Relaxed structures: GeS2

In GeS2, one Ge atom in 12 (site 1 of 2) was replaced by Fe or Sn. All runs used one cell of 36 atoms, in which the atoms and the lattice relaxed.

Fe substituting for Ge (site 1 of 2) in GeS2 (Fdd2), 1 in 12, spin-polarized, relaxed in HSE06:
36
Lattice="4.7132 7.2443 -0.0008 8.9127 -5.7987 -0.1007 -4.3723 2.8434 -11.3813" pbc="T T T"
Ge 2.489 3.577 -11.422
Fe 0.351 10.039 -11.372
S -2.238 3.438 -10.868
S 4.625 3.613 -10.819
S 1.209 2.702 -9.813
S 8.19 3.363 -9.73
Ge 6.587 -1.679 -8.836
Ge 4.526 4.639 -8.85
S 6.094 6.203 -8.699
S -0.707 5.624 -8.511
S 2.691 5.859 -8.521
S 4.718 -0.567 -8.417
Ge 1.095 4.329 -8.291
Ge 7.939 5.01 -8.297
S -2.083 2.396 -7.346
S 4.738 3.033 -7.344
S 1.237 3.358 -6.29
S 8.054 4.11 -6.259
Ge -0.905 3.328 -5.68
Ge 5.899 4.036 -5.731
S 7.168 -0.501 -5.172
S 5.093 6.036 -5.204
S 7.634 -3.925 -4.116
S 5.453 2.569 -4.118
Ge 8.113 -0.237 -3.171
Ge 5.963 6.296 -3.166
S 10.028 -1.359 -2.951
S 2.169 1.091 -3.045
S 8.866 1.842 -2.941
S 7.802 5.093 -2.764
Ge 0.395 2.35 -2.626
Ge 7.007 3.026 -2.613
S 4.356 5.858 -1.732
S 6.58 -0.792 -1.649
S 8.649 -3.644 -0.593
S 6.028 2.7 -0.643

Fe substituting for Ge (site 1 of 2) in GeS2 (Fdd2), 1 in 12, spin-polarized, relaxed in PBEsol (doubtful: it relaxed to a cell whose proportions differ from the given one's by over 8%):
36
Lattice="4.389 6.746 -0.0007 9.1402 -5.9467 -0.0754 -4.5058 2.9303 -11.225" pbc="T T T"
Ge 2.289 3.311 -11.253
Fe -0.114 9.616 -11.215
S -2.407 3.099 -10.761
S 4.462 3.309 -10.747
S 7.801 2.861 -9.685
S 1.068 2.407 -9.609
Ge 6.736 -1.985 -8.78
Ge 4.383 4.274 -8.743
S 1.605 -0.949 -8.539
S -0.755 5.449 -8.481
S 2.62 5.59 -8.397
S 4.975 -0.705 -8.331
Ge 7.764 4.49 -8.171
Ge 0.987 4.097 -8.148
S -2.234 2.248 -7.277
S 4.515 2.609 -7.276
S 1.091 3.199 -6.11
S 7.856 3.61 -6.121
Ge -1.085 3.195 -5.602
Ge 5.674 3.587 -5.64
S 7.177 -0.76 -5.17
S 4.812 5.591 -5.16
S 7.655 -4.185 -4.003
S 5.25 2.131 -4.004
Ge 8.04 -0.492 -3.132
Ge 5.654 5.864 -3.11
S 2.035 1.209 -2.949
S 8.743 1.607 -2.884
S 9.982 -1.537 -2.799
S 3.177 -1.971 -2.741
Ge 0.151 2.3 -2.5
Ge 6.827 2.685 -2.538
S 6.463 -1.102 -1.671
S 4.15 5.237 -1.596
S 8.503 -3.998 -0.519
S 5.913 2.367 -0.534

Fe substituting for Ge (site 1 of 2) in GeS2 (Fdd2), 1 in 12, spin-polarized, relaxed in r2SCAN (doubtful: it relaxed to a cell whose proportions differ from the given one's by over 8%):
36
Lattice="4.4006 6.7638 -0.0007 9.2402 -6.0117 -0.0619 -4.5675 2.9704 -11.3506" pbc="T T T"
Ge 2.28 3.322 -11.371
Fe -0.154 9.688 -11.341
S -2.434 3.165 -10.821
S 4.436 3.319 -10.816
S 1.038 2.455 -9.729
S 7.883 2.846 -9.74
Ge 6.791 -2.007 -8.823
Ge 4.39 4.29 -8.815
S 1.628 -0.98 -8.646
S -0.783 5.471 -8.562
S 2.621 5.596 -8.472
S 5.016 -0.743 -8.405
Ge 7.801 4.485 -8.258
Ge 0.964 4.128 -8.249
S -2.29 2.297 -7.333
S 4.527 2.637 -7.338
S 1.044 3.215 -6.219
S 7.867 3.614 -6.207
Ge -1.118 3.211 -5.665
Ge 5.699 3.582 -5.696
S 7.25 -0.823 -5.173
S 4.85 5.577 -5.186
S 7.761 -4.242 -4.058
S 5.31 2.128 -4.054
Ge 8.117 -0.525 -3.144
Ge 5.674 5.87 -3.135
S 2.022 1.206 -2.987
S 8.788 1.585 -2.921
S 10.053 -1.579 -2.83
S 3.178 -1.988 -2.745
Ge 0.147 2.316 -2.569
Ge 6.877 2.673 -2.578
S 6.558 -1.136 -1.662
S 4.142 5.281 -1.653
S 8.614 -4.021 -0.57
S 5.971 2.322 -0.577

Sn substituting for Ge (site 1 of 2) in GeS2 (Fdd2), 1 in 12, relaxed in HSE06:
36
Lattice="4.5347 6.97 -0.0008 9.2019 -5.9869 0.0175 -4.6164 3.0022 -11.5291" pbc="T T T"
Sn -4.561 3.022 -11.518
Ge 2.35 3.579 -11.51
S -2.245 3.035 -10.886
S 4.502 3.592 -10.93
S 1.18 2.628 -9.862
S 7.936 2.989 -9.707
Ge -2.413 3.973 -8.886
Ge 4.435 4.492 -8.893
S 1.536 -0.98 -8.693
S -0.815 5.509 -8.657
S 4.943 -0.78 -8.619
S 2.631 5.758 -8.543
Ge 1.001 4.253 -8.354
Ge 7.847 4.696 -8.303
S -2.288 2.362 -7.367
S 4.623 2.849 -7.401
S 1.067 3.32 -6.334
S 7.946 3.858 -6.249
Ge -1.085 3.315 -5.754
Ge 5.78 3.802 -5.746
S 7.25 -0.702 -5.156
S 4.954 5.805 -5.242
S 7.733 -4.157 -4.123
S 5.378 2.358 -4.089
Ge 5.76 6.054 -3.189
Ge 8.129 -0.385 -3.137
S 1.93 1.18 -2.872
S 8.844 1.716 -2.948
S 3.129 -2.016 -2.797
S 10.013 -1.535 -2.833
Ge 0.054 2.368 -2.622
Ge 6.957 2.852 -2.598
S 4.164 5.444 -1.784
S 6.572 -0.879 -1.629
S 8.331 -3.845 -0.605
S 6.107 2.549 -0.561

Sn substituting for Ge (site 1 of 2) in GeS2 (Fdd2), 1 in 12, relaxed in PBEsol:
36
Lattice="4.3417 6.6732 -0.0007 9.2326 -6.0068 0.0229 -4.6365 3.0153 -11.4125" pbc="T T T"
Sn -4.594 3.014 -11.402
Ge 2.227 3.399 -11.391
S 4.407 3.368 -10.886
S -2.245 2.958 -10.843
S 1.081 2.426 -9.727
S 7.751 2.637 -9.576
Ge -2.402 3.876 -8.829
Ge 4.362 4.245 -8.833
S 1.664 -0.943 -8.598
S 5.028 -0.833 -8.56
S -0.802 5.404 -8.553
S 2.606 5.573 -8.472
Ge 0.966 4.084 -8.238
Ge 7.73 4.368 -8.19
S 4.502 2.574 -7.357
S -2.333 2.238 -7.326
S 1.019 3.188 -6.197
S 7.82 3.578 -6.112
Ge -1.162 3.219 -5.696
Ge 5.626 3.554 -5.685
S 4.76 5.569 -5.257
S 7.159 -0.807 -5.172
S 7.648 -4.256 -4.042
S 5.186 2.129 -4.012
Ge 5.519 5.807 -3.18
Ge 7.999 -0.491 -3.131
S 8.696 1.611 -2.898
S 3.121 -1.891 -2.77
S 9.922 -1.573 -2.816
S 1.859 1.23 -2.808
Ge 9.174 -3.654 -2.539
Ge 6.771 2.678 -2.536
S 3.927 5.125 -1.794
S 6.438 -1.058 -1.642
S 8.271 -3.884 -0.525
S 5.951 2.365 -0.483

Sn substituting for Ge (site 1 of 2) in GeS2 (Fdd2), 1 in 12, relaxed in r2SCAN (doubtful: it relaxed to a cell whose proportions differ from the given one's by over 8%):
36
Lattice="4.2926 6.5978 -0.0007 9.4151 -6.1256 0.0173 -4.7232 3.0717 -11.4804" pbc="T T T"
Ge 2.199 3.345 -11.461
Sn -0.408 9.637 -11.47
S -2.364 2.994 -10.877
S 4.367 3.325 -10.926
S 1.043 2.413 -9.79
S 7.763 2.533 -9.632
Ge -2.484 3.915 -8.865
Ge 4.348 4.188 -8.87
S 1.74 -0.966 -8.668
S 5.143 -0.899 -8.582
S -0.834 5.395 -8.632
S 2.601 5.52 -8.498
Ge 0.923 4.069 -8.303
Ge 7.751 4.269 -8.255
S -2.424 2.275 -7.367
S 4.476 2.514 -7.399
S 0.936 3.171 -6.266
S 7.805 3.47 -6.184
Ge -1.233 3.203 -5.73
Ge 5.624 3.444 -5.721
S 4.764 5.449 -5.258
S 7.274 -0.953 -5.176
S 7.816 -4.388 -4.075
S 5.239 2.018 -4.043
Ge 5.516 5.723 -3.187
Ge 8.1 -0.601 -3.139
S 1.849 1.245 -2.86
S 8.747 1.522 -2.944
S 3.166 -1.893 -2.773
S 10.025 -1.669 -2.81
Ge 9.34 -3.778 -2.577
Ge 6.821 2.58 -2.572
S 3.925 5.031 -1.81
S 6.538 -1.162 -1.652
S 8.45 -4.04 -0.565
S 6.025 2.248 -0.517
